Relaxed structures: CdZnAl4O8

In CdZnAl4O8, one Cd atom in 4 was replaced by Ga or In. All runs used one cell of 56 atoms, in which the atoms and the lattice relaxed.

CdZnAl4O8 (F-43m), relaxed in PBE (VASP):
{"group": "F-43m", "cell": {"a": 8.337}, "sites": [["Al", "16e", 0.1244, 0.1244, 0.8756], ["Cd", "4c", 0.25, 0.25, 0.25], ["O", "16e", 0.1048, 0.1048, 0.1048], ["O", "16e", 0.1399, 0.1399, 0.6399], ["Zn", "4b", 0, 0, 0.5]]}

Ga substituting for Cd in CdZnAl4O8 (F-43m), 1 in 4, relaxed in PBE (VASP):
{"group": "P-43m", "cell": {"a": 8.315}, "sites": [["Al", "4e", 0.3731, 0.3731, 0.6269], ["Al", "12i", 0.1229, 0.1229, 0.6261], ["Cd", "3c", 0, 0.5, 0.5], ["Ga", "1a", 0, 0, 0], ["O", "4e", 0.1314, 0.1314, 0.8686], ["O", "4e", 0.39, 0.39, 0.39], ["O", "12i", 0.1098, 0.1098, 0.39], ["O", "12i", 0.1416, 0.35, 0.65], ["Zn", "4e", 0.2503, 0.2503, 0.2503]]}

In substituting for Cd in CdZnAl4O8 (F-43m), 1 in 4, spin-polarized, relaxed in PBE (VASP):
{"group": "P-43m", "cell": {"a": 8.353}, "sites": [["Al", "4e", 0.3742, 0.3742, 0.6258], ["Al", "12i", 0.1254, 0.1254, 0.6237], ["Cd", "3c", 0, 0.5, 0.5], ["In", "1a", 0, 0, 0], ["O", "4e", 0.1422, 0.1422, 0.8578], ["O", "4e", 0.3902, 0.3902, 0.3902], ["O", "12i", 0.1097, 0.1097, 0.3899], ["O", "12i", 0.1444, 0.3533, 0.6467], ["Zn", "4e", 0.2505, 0.2505, 0.2505]]}
